Relaxed structures: GaP

Films of GaP with (11-20) faces were cut to different thicknesses. Each has the bulk's composition, and bare surfaces. The in-plane lattice was held at the bulk's, and all atoms relaxed.

The (11-20) surface of GaP (P63mc), 11.5 Å film, relaxed in PBEsol (VASP):
24
Lattice="6.315 0 0 0 6.635 0 0 0 22.577" pbc="T T F"
P 3.952 1.208 6.321
P 0.795 5.427 6.321
Ga 6.116 0.766 6.935
Ga 2.958 5.869 6.935
Ga 3.216 2.18 8.337
Ga 0.058 4.455 8.337
P 0.844 2.228 8.414
P 4.001 4.407 8.414
P 3.998 1.109 10.304
P 0.84 5.526 10.304
Ga 0.05 1.114 10.355
Ga 3.207 5.521 10.355
Ga 3.207 2.204 12.222
Ga 0.05 4.431 12.222
P 0.84 2.209 12.272
P 3.998 4.426 12.272
Ga 0.058 1.137 14.24
P 4.001 1.089 14.163
P 0.844 5.546 14.163
Ga 3.216 5.498 14.24
Ga 2.958 2.552 15.642
Ga 6.116 4.083 15.642
P 0.795 2.11 16.256
P 3.952 4.525 16.256

The (11-20) surface of GaP (P63mc), 15.3 Å film, relaxed in PBEsol (VASP):
32
Lattice="6.315 0 0 0 6.635 0 0 0 26.4077" pbc="T T F"
P 3.94 1.209 6.321
P 0.783 5.426 6.321
Ga 6.104 0.765 6.931
Ga 2.947 5.87 6.931
Ga 3.206 2.178 8.34
Ga 0.049 4.457 8.34
P 0.833 2.228 8.41
P 3.99 4.407 8.41
Ga 0.036 1.109 10.345
P 3.985 1.112 10.311
P 0.827 5.523 10.311
Ga 3.194 5.526 10.345
Ga 3.193 2.208 12.233
Ga 0.035 4.427 12.233
P 0.831 2.215 12.256
P 3.989 4.42 12.256
Ga 0.035 1.109 14.175
P 3.989 1.102 14.152
P 0.831 5.532 14.152
Ga 3.193 5.526 14.175
P 0.827 2.205 16.097
Ga 3.194 2.209 16.062
Ga 0.036 4.426 16.062
P 3.985 4.43 16.097
P 3.99 1.089 17.998
P 0.833 5.546 17.998
Ga 0.049 1.139 18.068
Ga 3.206 5.496 18.068
Ga 2.947 2.552 19.476
Ga 6.104 4.083 19.476
P 0.783 2.108 20.087
P 3.94 4.527 20.087
